Relaxed structures: SnSiGe2

In SnSiGe2, every Sn atom was replaced by Zr or Pb. Each began in the structure of SnSiGe2, and the atoms and the lattice relaxed within its symmetry.

ZrSiGe2 (Pmm2), unstable to distortion according to a learned potential, relaxed in LDA (GPAW):
{"group": "Pmm2", "cell": {"a": 2.962, "b": 3.013, "c": 8.536}, "sites": [["Ge", "1a", 0, 0, 0.011], ["Ge", "1c", 0.5, 0, 0.2566], ["Si", "1d", 0.5, 0.5, 0.4866], ["Zr", "1b", 0, 0.5, 0.7458]]}

PbSiGe2 (Pmm2), held on the lattice of SnSiGe2, relaxed in PBEsol (VASP):
{"group": "Pmm2", "cell": {"a": 4.101, "b": 4.139, "c": 5.844}, "sites": [["Ge", "1a", 0, 0, 0.9732], ["Ge", "1b", 0, 0.5, 0.7452], ["Pb", "1c", 0.5, 0, 0.2565], ["Si", "1d", 0.5, 0.5, 0.5251]]}
